Relaxed structures: MnFe4Ni15

In MnFe4Ni15, every Ni atom was replaced by Co or Pt. Each began in the structure of MnFe4Ni15, and the atoms and the lattice relaxed within its symmetry.

MnFe4Ni15 (P4/mmm), spin-polarized, relaxed in PBEsol (VASP):
{"group": "P4/mmm", "cell": {"a": 3.492, "c": 17.471}, "sites": [["Fe", "2g", 0, 0, 0.2004], ["Fe", "2g", 0, 0, 0.4002], ["Mn", "1a", 0, 0, 0], ["Ni", "1c", 0.5, 0.5, 0], ["Ni", "2e", 0, 0.5, 0.5], ["Ni", "2h", 0.5, 0.5, 0.2013], ["Ni", "2h", 0.5, 0.5, 0.4003], ["Ni", "4i", 0, 0.5, 0.1022], ["Ni", "4i", 0, 0.5, 0.3008]]}

MnFe4Co15 (P4/mmm), spin-polarized, relaxed in PBEsol (VASP):
{"group": "P4/mmm", "cell": {"a": 3.468, "c": 17.291}, "sites": [["Co", "1c", 0.5, 0.5, 0], ["Co", "2e", 0, 0.5, 0.5], ["Co", "2h", 0.5, 0.5, 0.1962], ["Co", "2h", 0.5, 0.5, 0.3984], ["Co", "4i", 0, 0.5, 0.0962], ["Co", "4i", 0, 0.5, 0.2975], ["Fe", "2g", 0, 0, 0.1969], ["Fe", "2g", 0, 0, 0.3986], ["Mn", "1a", 0, 0, 0]]}

MnFe4Pt15 (P4/mmm), spin-polarized, relaxed in PBEsol (VASP):
{"group": "P4/mmm", "cell": {"a": 3.856, "c": 19.338}, "sites": [["Fe", "2g", 0, 0, 0.2002], ["Fe", "2g", 0, 0, 0.4003], ["Mn", "1a", 0, 0, 0], ["Pt", "1c", 0.5, 0.5, 0], ["Pt", "2e", 0, 0.5, 0.5], ["Pt", "2h", 0.5, 0.5, 0.2008], ["Pt", "2h", 0.5, 0.5, 0.4001], ["Pt", "4i", 0, 0.5, 0.1013], ["Pt", "4i", 0, 0.5, 0.3004]]}
